Computed properties of Zn3SnSe2Te2 (P4/mmm)

This crystal was built from Pb3SnSe2Te2 (P4/mmm; itself made from Pb3SnTe4 by substitution) by replacing Pb by Zn.

How was it computed?
VASP relaxed the cell in r2SCAN, with PBE PAW potentials (Zn, Se, Sn_d, Te), a 500 eV cutoff, Gaussian smearing of 0.1 eV. A copy was also relaxed with PBEsol (VASP) and the machine-learned potential PET-OMAD-S.

Computing times, on virtual CPUs of a shared Intel Xeon server
Method | k-points | One run
r2SCAN (VASP) | 10×10×3 | 3 min on 4 CPUs
PBEsol (VASP) | 10×10×3 | 3.1 min on 1 CPU
mBEEF (VASP) | 10×10×3 | 7.7 min on 2 CPUs
HSE06 (VASP) | 5×5×2 | 9.5 min on 16 CPUs
PET-OMAD-S | n/a | under 1 s on 1 CPU
One run is the wall time to compute the 8-atom cell from scratch, at fixed geometry with those k-points, plus any analysis of its bands, orbitals and charges, which differs between methods.

A machine-learned potential finds that this structure, once disturbed, distorts and gains at least 191 meV per atom. The density of states is a broadened average over interpolated bands, and can be 20% or more from the value at the Fermi level itself.

What does the calculation predict?
Method | Formation energy (eV/atom) | Volume per atom (Å³) | Density of states at E_F (states/eV per atom)
r2SCAN | −0.271 | 23.56 | 0.22
PBEsol | −0.211 | 22.84 | 0.26
PET-OMAD-S | −0.222 | 22.77 | n/a

It has no band gap in r2SCAN.

What is known of its stability?
At 0 K, PET-OMAD-S finds it unstable, with imaginary vibration at the zone centre (down to 96i cm⁻¹).

Where are the atoms?
{"space_group": "P4/mmm (No. 123)", "abc_angstrom": [4.141, 4.141, 10.993], "angles": [90, 90, 90], "sites": [["Se", "2g", 0, 0, 0.2599], ["Sn", "1a", 0, 0, 0], ["Te", "1c", 0.5, 0.5, 0], ["Te", "1d", 0.5, 0.5, 0.5], ["Zn", "2h", 0.5, 0.5, 0.2561], ["Zn", "1b", 0, 0, 0.5]]}